Hexagonal ZrMo3Si2 from first principles

This crystal was modelled from ZrCo3Si2 (P6/mmm) by replacing Co by Ni, then replacing Ni by Mo.

Structure relaxed by r2SCAN in our DFT code. Relaxed separately: the hybrid HSE06 (our DFT code), PBEsol (our DFT code) and the machine-learned potential SevenNet-0.

Computing times, on virtual CPUs of a shared AMD EPYC server
Method | k-points | One run
r2SCAN (our DFT code) | 9×9×11 | 35 s on 1 CPU
PBEsol (our DFT code) | 9×9×11 | 24 s on 1 CPU
r2SCAN+SOC (VASP) | 9×9×11 | not given
MS-PBEl (VASP) | 9×9×11 | not given
r2SCAN+rVV10 (our DFT code) | 9×9×11 | 88 s on 1 CPU
HSE03 (our DFT code) | 7×7×9 | 35 s on 4 CPUs
HSE06 (our DFT code) | 7×7×9 | 34 s on 4 CPUs
RPA@PBEsol (VASP) | n/a | not given
SevenNet-0 | n/a | under 1 s on 1 CPU
PBEsol+DMFT (w2dynamics) | 12×10×10 | not given
One run is the wall time to compute the 6-atom cell from scratch, at fixed geometry with those k-points, plus any analysis of its bands, orbitals and charges, which differs between methods. The RPA's time for a cell covers about twenty starts of its program, on the primitive cell and several k-meshes, which count as one run. DMFT's k-points and times are for primitive cells, which can have fewer atoms, and one run covers its bands and all the iterations of its loop.

HSE06 tends to make a metal's bands too wide and its moments too large, so a GGA is often nearer to measurement. The density of states is a broadened average over interpolated bands, and can be 20% or more from the value at the Fermi level itself.

The crystal is hexagonal (P6/mmm). Its primitive cell in extended XYZ format, in Å:
6
Lattice="5.3001 0 0 -2.6501 4.59 0 0 0 4.1128" pbc="T T T"
Si 0 3.06 0
Si 2.65 1.53 0
Mo 2.65 0 2.056
Mo 1.325 2.295 2.056
Mo -1.325 2.295 2.056
Zr 0 0 0

Formation energy (eV/atom): r2SCAN gives −0.256, HSE06 gives −0.280, PBEsol gives −0.282, SevenNet-0 gives −0.354
Volume per atom (Å³): r2SCAN gives 16.68, HSE06 gives 16.47, PBEsol gives 16.39, SevenNet-0 gives 17.01
Bulk modulus (GPa): HSE06 gives 211, PBEsol gives 205, SevenNet-0 gives 198
Density of states at E_F (states/eV per atom): r2SCAN gives 0.63, HSE06 gives 0.57, PBEsol gives 0.66
Shear modulus (GPa): HSE06 gives 109, PBEsol gives 101, SevenNet-0 gives 39
Debye temperature from elasticity (K): HSE06 gives 503, PBEsol gives 484, SevenNet-0 gives 307
Highest phonon at Γ (cm⁻¹): r2SCAN gives 479, HSE06 gives 486, PBEsol gives 483, SevenNet-0 gives 423

It has no band gap in r2SCAN, and the states at the Fermi level are mainly Mo d. It has none in HSE03 or HSE06 either. Dynamical mean-field theory (PBEsol+DMFT in w2dynamics; U = 3.2 eV and J = 0.53 eV on Mo d) describes the paramagnet at 600 K. Such results depend on U and J. The paramagnet is a Fermi liquid. It has a mass enhancement of 1.1 and no large unscreened d moment.

At 0 K, r2SCAN finds no imaginary vibration at the zone centre, though SevenNet-0 finds it unstable, with imaginary vibration in a supercell of 48 atoms (down to 105i cm⁻¹). The RPA's numerical error is about 5 meV per atom in a crystal with a clear gap and 15 in one without, or at times three times that, so it doesn't resolve smaller differences. In RPA@PBEsol (VASP), at the r2SCAN geometry and so with some strain energy, this crystal's formation energy from the elements is −0.223 eV/atom.